Relaxed structures: GeO2

Biaxial strain was applied to GeO2 in the (001) plane. Positive strain is tensile. The atoms and the rest of the lattice relaxed, so that the only stress is the imposed one.

GeO2 (P42/mnm), relaxed in PBE+D3(BJ) (CP2K):
{"group": "P4_2/mnm", "cell": {"a": 4.471, "c": 2.915}, "sites": [["Ge", "2a", 0, 0, 0], ["O", "4f", 0.1929, 0.8071, 0.5]]}

GeO2 (P42/mnm), +0.5% biaxial strain in the (001) plane, relaxed in optB86b-vdW (VASP):
{"group": "P4_2/mnm", "cell": {"a": 4.463, "c": 2.892}, "sites": [["Ge", "2a", 0, 0, 0], ["O", "4f", 0.1936, 0.8064, 0.5]]}

GeO2 (P42/mnm), +0.5% biaxial strain in the (001) plane, relaxed in PBE+D3(BJ) (CP2K):
{"group": "P4_2/mnm", "cell": {"a": 4.494, "c": 2.906}, "sites": [["Ge", "2a", 0, 0, 0], ["O", "4f", 0.1925, 0.8075, 0.5]]}

GeO2 (P42/mnm), +1% biaxial strain in the (001) plane, relaxed in optB86b-vdW (VASP):
{"group": "P4_2/mnm", "cell": {"a": 4.486, "c": 2.883}, "sites": [["Ge", "2a", 0, 0, 0], ["O", "4f", 0.1932, 0.8068, 0.5]]}

GeO2 (P42/mnm), +1% biaxial strain in the (001) plane, relaxed in PBE+D3(BJ) (CP2K):
{"group": "P4_2/mnm", "cell": {"a": 4.516, "c": 2.898}, "sites": [["Ge", "2a", 0, 0, 0], ["O", "4f", 0.192, 0.808, 0.5]]}

GeO2 (P42/mnm), +1.5% biaxial strain in the (001) plane, relaxed in optB86b-vdW (VASP):
{"group": "P4_2/mnm", "cell": {"a": 4.508, "c": 2.875}, "sites": [["Ge", "2a", 0, 0, 0], ["O", "4f", 0.1927, 0.8073, 0.5]]}

GeO2 (P42/mnm), +1.5% biaxial strain in the (001) plane, relaxed in PBE+D3(BJ) (CP2K):
{"group": "P4_2/mnm", "cell": {"a": 4.538, "c": 2.89}, "sites": [["Ge", "2a", 0, 0, 0], ["O", "4f", 0.1916, 0.8084, 0.5]]}

GeO2 (P42/mnm), +1.5% biaxial strain in the (001) plane, other dimensions held, relaxed in PBEsol (Quantum ESPRESSO):
{"group": "P4_2/mnm", "cell": {"a": 4.497, "c": 2.886}, "sites": [["Ge", "2a", 0, 0, 0], ["O", "4f", 0.1923, 0.8077, 0.5]]}

GeO2 (P42/mnm), +1.5% biaxial strain in the (001) plane, other dimensions held, relaxed in optB86b-vdW (VASP):
{"group": "P4_2/mnm", "cell": {"a": 4.508, "c": 2.9}, "sites": [["Ge", "2a", 0, 0, 0], ["O", "4f", 0.1926, 0.8074, 0.5]]}

GeO2 (P42/mnm), +1.5% biaxial strain in the (001) plane, other dimensions held, relaxed in PBE+D3(BJ) (CP2K):
{"group": "P4_2/mnm", "cell": {"a": 4.538, "c": 2.915}, "sites": [["Ge", "2a", 0, 0, 0], ["O", "4f", 0.1915, 0.8085, 0.5]]}
